AlScInN3 (C2/m)

This crystal was built from YScInN3 (Imm2; itself made from ScN by substitution) by replacing Y by Al, then rearranging the Al and In atoms into a pattern of space group C2.

Method
VASP relaxed the cell in PBEsol, with PBE PAW potentials (N, Al, Sc_sv, In_d), a 520 eV cutoff, Gaussian smearing of 0.02 eV. That geometry also served for mBJ (VASP). A copy was also relaxed with the machine-learned potential PET-OMat-S.

Computing times, on virtual CPUs of a shared server
Method | k-points | One run
PBEsol (VASP) | 6×6×5 | 4.8 min on 1 CPU
mBJ (VASP) | 6×6×5 | 5.1 min on 2 CPUs
PET-OMat-S | n/a | under 1 s on 1 CPU
One run is the wall time to compute the 12-atom cell from scratch, at fixed geometry with those k-points, plus any analysis of its bands, orbitals and charges, which differs between methods.

Structure
The crystal is monoclinic (C2/m). Its primitive cell in extended XYZ format, in Å:
12
Lattice="-1.561 -2.2184 -4.6306 -1.561 -2.2184 4.6306 -3.1358 4.4463 0" pbc="T T T"
N -2.978 -2.19 0
N -3.28 2.199 0
N -4.763 0.125 1.582
N -1.495 -0.116 1.582
N -1.495 -0.116 -1.582
N -4.763 0.125 -1.582
Sc -1.561 -2.218 -4.631
Sc -3.129 0.005 0
Al -1.561 -2.218 1.543
Al -1.561 -2.218 -1.543
In -3.129 0.005 -3.091
In -3.129 0.005 3.091

Sc has 6 N at 2.18 to 2.28 Å; Al has 6 N at 2.10 to 2.12 Å; In has 6 N at 2.23 to 2.34 Å.

Stability
At 0 K, PET-OMat-S finds no imaginary vibration at the zone centre.

Properties
Band gap (eV): PBEsol gives 1.89, mBJ gives 2.83
Formation energy (eV/atom): PBEsol gives −0.992, PET-OMat-S gives −0.869
Volume per atom (Å³): PBEsol gives 10.73, PET-OMat-S gives 11.01
Bulk modulus (GPa): PET-OMat-S gives 199
Harmonic-mean electron mass (m_e): PBEsol gives 0.248
Harmonic-mean hole mass (m_e): PBEsol gives 0.56, mBJ gives 0.65

In PBEsol the gap is indirect; the valence edge is mainly N p.